Relaxed structures: Mg2ZnCdSSe3

In Mg2ZnCdSSe3, a fraction x of the S atoms was replaced by Te. Every composition used one cell of 16 atoms with 2 of these sites, and the atoms and the lattice relaxed.

Mg2ZnCdSSe3 (Cm), relaxed in r2SCAN (VASP):
{"group": "Cm", "cell": {"a": 15.257, "b": 4.134, "c": 14.385, "beta": 118.02}, "sites": [["Cd", "2a", 0.0006, 0, 0.8402], ["Cd", "2a", 0.4939, 0, 0.5732], ["Mg", "2a", 0.2474, 0, 0.2936], ["Mg", "2a", 0.2513, 0.5, 0.5355], ["Mg", "2a", 0.2556, 0, 0.8005], ["Mg", "2a", 0.2632, 0.5, 0.0461], ["S", "2a", 0.304, 0, 0.4835], ["S", "2a", 0.3184, 0, 0.9929], ["Se", "2a", 0.0537, 0, 0.193], ["Se", "2a", 0.0597, 0.5, 0.4327], ["Se", "2a", 0.0656, 0, 0.7003], ["Se", "2a", 0.0712, 0.5, 0.9674], ["Se", "2a", 0.3058, 0.5, 0.7341], ["Se", "2a", 0.3148, 0.5, 0.2432], ["Zn", "2a", 0.4945, 0, 0.0847], ["Zn", "2a", 0.4968, 0.5, 0.3275]]}

Mg2ZnCdSSe3 (Cm), relaxed in PBEsol (VASP):
{"group": "Cm", "cell": {"a": 15.192, "b": 4.123, "c": 14.341, "beta": 118.1}, "sites": [["Cd", "2a", 0.0007, 0, 0.8402], ["Cd", "2a", 0.4944, 0, 0.5733], ["Mg", "2a", 0.2472, 0, 0.2935], ["Mg", "2a", 0.2522, 0.5, 0.5356], ["Mg", "2a", 0.2557, 0, 0.8008], ["Mg", "2a", 0.2633, 0.5, 0.0461], ["S", "2a", 0.3052, 0, 0.484], ["S", "2a", 0.3187, 0, 0.9932], ["Se", "2a", 0.0527, 0, 0.1924], ["Se", "2a", 0.0594, 0.5, 0.4327], ["Se", "2a", 0.0646, 0, 0.6998], ["Se", "2a", 0.0702, 0.5, 0.9668], ["Se", "2a", 0.3063, 0.5, 0.7343], ["Se", "2a", 0.3151, 0.5, 0.2434], ["Zn", "2a", 0.4941, 0, 0.0845], ["Zn", "2a", 0.4971, 0.5, 0.3278]]}

Mg4Zn2Cd2TeSSe6 (Cm), relaxed in PBEsol (VASP):
{"group": "Cm", "cell": {"a": 15.441, "b": 4.186, "c": 14.516, "beta": 117.82}, "sites": [["Cd", "2a", 0.0055, 0.5, 0.5835], ["Cd", "2a", 0.0061, 0, 0.8408], ["Mg", "2a", 0.2364, 0.5, 0.5477], ["Mg", "2a", 0.2391, 0, 0.2714], ["Mg", "2a", 0.2617, 0.5, 0.0409], ["Mg", "2a", 0.2628, 0, 0.8084], ["S", "2a", 0.3201, 0, 0.9958], ["Se", "2a", 0.0485, 0, 0.1879], ["Se", "2a", 0.0511, 0.5, 0.4282], ["Se", "2a", 0.0702, 0.5, 0.9659], ["Se", "2a", 0.0755, 0, 0.7065], ["Se", "2a", 0.3135, 0.5, 0.7465], ["Se", "2a", 0.3142, 0.5, 0.2349], ["Te", "2a", 0.3045, 0, 0.4828], ["Zn", "2a", 0.4927, 0, 0.0823], ["Zn", "2a", 0.4945, 0.5, 0.3249]]}

Mg2ZnCdTeSe3 (Cm), relaxed in PBEsol (VASP):
{"group": "Cm", "cell": {"a": 15.742, "b": 4.247, "c": 14.743, "beta": 117.82}, "sites": [["Cd", "2a", 0.0018, 0, 0.8378], ["Cd", "2a", 0.0057, 0.5, 0.5817], ["Mg", "2a", 0.2349, 0.5, 0.5408], ["Mg", "2a", 0.2462, 0.5, 0.0502], ["Mg", "2a", 0.2482, 0, 0.2812], ["Mg", "2a", 0.2532, 0, 0.7871], ["Se", "2a", 0.0512, 0.5, 0.428], ["Se", "2a", 0.0607, 0, 0.1967], ["Se", "2a", 0.0615, 0.5, 0.961], ["Se", "2a", 0.0694, 0, 0.7024], ["Se", "2a", 0.3109, 0.5, 0.7365], ["Se", "2a", 0.3198, 0.5, 0.2446], ["Te", "2a", 0.3077, 0, 0.4867], ["Te", "2a", 0.32, 0, 0.9948], ["Zn", "2a", 0.0069, 0.5, 0.0938], ["Zn", "2a", 0.4985, 0.5, 0.3249]]}
